Crystal record: Al4Fe2IrRh (P4/mmm)

This crystal was built from Ti2FeIr (Fm-3m) by making a 1 + 1 superlattice of Ir and Rh (001) planes, then replacing Ti by Al.

The geometry is from PBEsol (VASP, 450 eV cutoff) under symmetry constraints. Single-point runs followed with r2SCAN (GPAW) and N12 (VASP). Values from the machine-learned potential PET-OMat-S follow a separate relaxation.

Computing times, on virtual CPUs of a shared Intel Xeon server
Method | k-points | One run
PBEsol (VASP) | 9×9×6 | not given
N12 (VASP) | 9×9×6 | not given
r2SCAN (GPAW) | 9×9×6 | 4.1 min on 2 CPUs
PET-OMat-S | n/a | under 1 s on 1 CPU
PBEsol+DMFT (w2dynamics) | 8×8×6 | not given
One run is the wall time to compute the 8-atom cell from scratch, at fixed geometry with those k-points, plus any analysis of its bands, orbitals and charges, which differs between methods. DMFT's k-points and times are for primitive cells, which can have fewer atoms, and one run covers its bands and all the iterations of its loop.

The properties listed below are for a state with no moment on Fe. N12 is a nonseparable gradient functional of the Minnesota family, fitted to molecules and solids. The density of states is a broadened average over interpolated bands, and can be 20% or more from the value at the Fermi level itself.

Property | Method and value
Formation energy (eV/atom) | PBEsol gives −0.701, PET-OMat-S gives −0.673
Volume per atom (Å³) | PBEsol gives 12.41, PET-OMat-S gives 12.73
Bulk modulus (GPa) | PET-OMat-S gives 193
Density of states at E_F (states/eV per atom) | PBEsol gives 0.73, r2SCAN gives 0.55, N12 gives 0.66

It has no band gap in PBEsol, and the states at the Fermi level are mainly Fe d. Dynamical mean-field theory (PBEsol+DMFT in w2dynamics; U = 6.6 eV and J = 0.82 eV on Fe d; U = 4.5 eV and J = 0.67 eV on Rh d) describes the paramagnet at 600 K. Such results depend on U and J. The paramagnet is a Fermi liquid. It has a mass enhancement of 1.5 and no large unscreened d moment.

At 0 K, PET-OMat-S finds no imaginary vibration in a supercell of 64 atoms.

The crystal is tetragonal (P4/mmm). Its primitive cell in POSCAR format:
Al4Fe2IrRh
1.0
4.1255 0 0
0 4.1255 0
0 0 5.833
Al Fe Rh Ir
4 2 1 1
Direct
0.5 0 0.2486
0 0.5 0.7514
0 0.5 0.2486
0.5 0 0.7514
0 0 0
0.5 0.5 0.5
0.5 0.5 0
0 0 0.5